Orthorhombic Cu3Ag2Zn from first principles

This crystal was derived from Au3Ag2Zn (Cmmm) by replacing Au by Cu.

Method
r2SCAN: meta-GGA DFT (VASP), gave the structure
PBEsol: plane-wave DFT (VASP), relaxed for itself
MACE-MPA-0: machine-learned potential, relaxed for itself

Computing times, on virtual CPUs of a shared Intel Xeon server
Method | k-points | One run
r2SCAN (VASP) | 9×9×4 | 5.5 min on 16 CPUs
PBEsol (VASP) | 9×9×4 | 2.4 min on 6 CPUs
MACE-MPA-0 | n/a | under 1 s on 1 CPU
One run is the wall time to compute the 12-atom cell from scratch, at fixed geometry with those k-points, plus any analysis of its bands, orbitals and charges, which differs between methods.

The density of states is a broadened average over interpolated bands, and can be 20% or more from the value at the Fermi level itself.

Structure
The crystal is orthorhombic (Cmmm). Its primitive cell in JSON:
{"lattice_angstrom": [[1.9511, -5.8046, 0.0], [1.9511, 5.8046, 0.0], [0.0, 0.0, 7.3304]], "species": ["Zn", "Zn", "Ag", "Ag", "Ag", "Ag", "Cu", "Cu", "Cu", "Cu", "Cu", "Cu"], "fractional": [[0.6667, 0.3333, 0.5], [0.3333, 0.6667, 0.5], [0.0, 0.0, 0.0], [0.0, 0.0, 0.5], [0.6664, 0.3336, 0.0], [0.3336, 0.6664, 0.0], [0.5, 0.5, 0.2576], [0.5, 0.5, 0.7424], [0.829, 0.171, 0.2626], [0.171, 0.829, 0.7374], [0.171, 0.829, 0.2626], [0.829, 0.171, 0.7374]]}

Properties
Method | Formation energy (eV/atom) | Volume per atom (Å³) | Bulk modulus (GPa) | Density of states within 0.4 eV of E_F (states/eV per atom)
r2SCAN | 0.052 | 13.84 | n/a | 0.28
PBEsol | 0.034 | 13.54 | n/a | 0.29
MACE-MPA-0 | 0.040 | 14.41 | 105 | n/a

It has no band gap in r2SCAN.

Stability
At 0 K, MACE-MPA-0 finds it unstable, with imaginary vibration in a supercell of 48 atoms (down to 32i cm⁻¹). In r2SCAN it is unstable against its elements.